Relaxed structures: CoRh15Al16

A second Co atom was put on Rh sites at different distances from the first, in Co-doped RhAl. All runs used one cell of 32 atoms, in which the atoms and the lattice relaxed.

CoRh15Al16 (Fm-3m), relaxed in r2SCAN (our DFT code):
{"group": "Fm-3m", "cell": {"a": 11.878}, "sites": [["Al", "32f", 0.1232, 0.1232, 0.1232], ["Al", "32f", 0.1253, 0.1253, 0.3747], ["Co", "4a", 0, 0, 0], ["Rh", "4b", 0, 0, 0.5], ["Rh", "8c", 0.25, 0.25, 0.25], ["Rh", "24d", 0, 0.25, 0.25], ["Rh", "24e", 0, 0, 0.2491]]}

CoRh15Al16 (Fm-3m), relaxed in PBEsol (our DFT code):
{"group": "Fm-3m", "cell": {"a": 11.856}, "sites": [["Al", "32f", 0.1231, 0.1231, 0.1231], ["Al", "32f", 0.1253, 0.1253, 0.3747], ["Co", "4a", 0, 0, 0], ["Rh", "4b", 0, 0, 0.5], ["Rh", "8c", 0.25, 0.25, 0.25], ["Rh", "24d", 0, 0.25, 0.25], ["Rh", "24e", 0, 0, 0.2494]]}

CoRh15Al16 (Fm-3m), relaxed in vdW-DF3-opt1 (Quantum ESPRESSO):
{"group": "Fm-3m", "cell": {"a": 11.916}, "sites": [["Al", "32f", 0.1229, 0.1229, 0.1229], ["Al", "32f", 0.1253, 0.1253, 0.3747], ["Co", "4a", 0, 0, 0], ["Rh", "4b", 0, 0, 0.5], ["Rh", "8c", 0.25, 0.25, 0.25], ["Rh", "24d", 0, 0.25, 0.25], ["Rh", "24e", 0, 0, 0.2494]]}

CoRh15Al16 (Fm-3m), relaxed in r2SCAN+rVV10 (our DFT code):
{"group": "Fm-3m", "cell": {"a": 11.852}, "sites": [["Al", "32f", 0.1232, 0.1232, 0.1232], ["Al", "32f", 0.1253, 0.1253, 0.3747], ["Co", "4a", 0, 0, 0], ["Rh", "4b", 0, 0, 0.5], ["Rh", "8c", 0.25, 0.25, 0.25], ["Rh", "24d", 0, 0.25, 0.25], ["Rh", "24e", 0, 0, 0.2492]]}

CoRh7Al8 (I4/mmm), close pair, relaxed in r2SCAN (our DFT code):
{"group": "I4/mmm", "cell": {"a": 8.373, "c": 11.852}, "sites": [["Al", "8i", 0, 0.2514, 0], ["Al", "8j", 0, 0.2422, 0.5], ["Al", "16n", 0, 0.2471, 0.2521], ["Co", "4e", 0, 0, 0.3756], ["Rh", "4e", 0, 0, 0.1258], ["Rh", "8g", 0, 0.5, 0.125], ["Rh", "16m", 0.2491, 0.2491, 0.375]]}

CoRh7Al8 (I4/mmm), close pair, relaxed in PBEsol (our DFT code):
{"group": "I4/mmm", "cell": {"a": 8.357, "c": 11.834}, "sites": [["Al", "8i", 0, 0.2513, 0], ["Al", "8j", 0, 0.2417, 0.5], ["Al", "16n", 0, 0.2468, 0.2522], ["Co", "4e", 0, 0, 0.3753], ["Rh", "4e", 0, 0, 0.1255], ["Rh", "8g", 0, 0.5, 0.125], ["Rh", "16m", 0.2493, 0.2493, 0.375]]}

CoRh7Al8 (I4/mmm), close pair, relaxed in r2SCAN+rVV10 (our DFT code):
{"group": "I4/mmm", "cell": {"a": 8.354, "c": 11.826}, "sites": [["Al", "8i", 0, 0.2514, 0], ["Al", "8j", 0, 0.2421, 0.5], ["Al", "16n", 0, 0.2471, 0.2521], ["Co", "4e", 0, 0, 0.3756], ["Rh", "4e", 0, 0, 0.1257], ["Rh", "8g", 0, 0.5, 0.125], ["Rh", "16m", 0.2491, 0.2491, 0.375]]}

CoRh7Al8 (Cmmm), middle pair, relaxed in r2SCAN (our DFT code):
{"group": "Cmmm", "cell": {"a": 8.379, "b": 11.843, "c": 4.187}, "sites": [["Al", "4j", 0, 0.1217, 0.5], ["Al", "4j", 0, 0.3743, 0.5], ["Al", "8p", 0.2457, 0.1235, 0], ["Co", "2a", 0, 0, 0], ["Rh", "2b", 0, 0.5, 0], ["Rh", "4f", 0.25, 0.25, 0.5], ["Rh", "4h", 0.2483, 0, 0.5], ["Rh", "4i", 0, 0.249, 0]]}

CoRh7Al8 (Cmmm), middle pair, relaxed in PBEsol (our DFT code):
{"group": "Cmmm", "cell": {"a": 8.365, "b": 11.821, "c": 4.18}, "sites": [["Al", "4j", 0, 0.1215, 0.5], ["Al", "4j", 0, 0.3744, 0.5], ["Al", "8p", 0.2455, 0.1234, 0], ["Co", "2a", 0, 0, 0], ["Rh", "2b", 0, 0.5, 0], ["Rh", "4f", 0.25, 0.25, 0.5], ["Rh", "4h", 0.2489, 0, 0.5], ["Rh", "4i", 0, 0.2493, 0]]}

CoRh7Al8 (Cmmm), middle pair, relaxed in r2SCAN+rVV10 (our DFT code):
{"group": "Cmmm", "cell": {"a": 8.361, "b": 11.816, "c": 4.178}, "sites": [["Al", "4j", 0, 0.1217, 0.5], ["Al", "4j", 0, 0.3743, 0.5], ["Al", "8p", 0.2457, 0.1235, 0], ["Co", "2a", 0, 0, 0], ["Rh", "2b", 0, 0.5, 0], ["Rh", "4f", 0.25, 0.25, 0.5], ["Rh", "4h", 0.2484, 0, 0.5], ["Rh", "4i", 0, 0.2491, 0]]}

CoRh7Al8 (Fd-3m), far pair, relaxed in r2SCAN (our DFT code):
{"group": "Fd-3m", "origin": 2, "cell": {"a": 11.847}, "sites": [["Al", "16c", 0, 0, 0], ["Al", "16d", 0, 0, 0.5], ["Al", "32e", 0.0021, 0.0021, 0.2479], ["Co", "8a", 0.125, 0.125, 0.125], ["Rh", "8b", 0.125, 0.125, 0.625], ["Rh", "48f", 0.1241, 0.375, 0.375]]}

CoRh7Al8 (Fd-3m), far pair, relaxed in PBEsol (our DFT code):
{"group": "Fd-3m", "origin": 2, "cell": {"a": 11.826}, "sites": [["Al", "16c", 0, 0, 0], ["Al", "16d", 0, 0, 0.5], ["Al", "32e", 0.0022, 0.0022, 0.2478], ["Co", "8a", 0.125, 0.125, 0.125], ["Rh", "8b", 0.125, 0.125, 0.625], ["Rh", "48f", 0.1244, 0.375, 0.375]]}

CoRh7Al8 (Fd-3m), far pair, relaxed in vdW-DF3-opt1 (Quantum ESPRESSO):
{"group": "Fd-3m", "origin": 2, "cell": {"a": 11.885}, "sites": [["Al", "16c", 0, 0, 0], ["Al", "16d", 0, 0, 0.5], ["Al", "32e", 0.0024, 0.0024, 0.2476], ["Co", "8a", 0.125, 0.125, 0.125], ["Rh", "8b", 0.125, 0.125, 0.625], ["Rh", "48f", 0.1244, 0.375, 0.375]]}

CoRh7Al8 (Fd-3m), far pair, relaxed in r2SCAN+rVV10 (our DFT code):
{"group": "Fd-3m", "origin": 2, "cell": {"a": 11.821}, "sites": [["Al", "16c", 0, 0, 0], ["Al", "16d", 0, 0, 0.5], ["Al", "32e", 0.0022, 0.0022, 0.2478], ["Co", "8a", 0.125, 0.125, 0.125], ["Rh", "8b", 0.125, 0.125, 0.625], ["Rh", "48f", 0.1241, 0.375, 0.375]]}
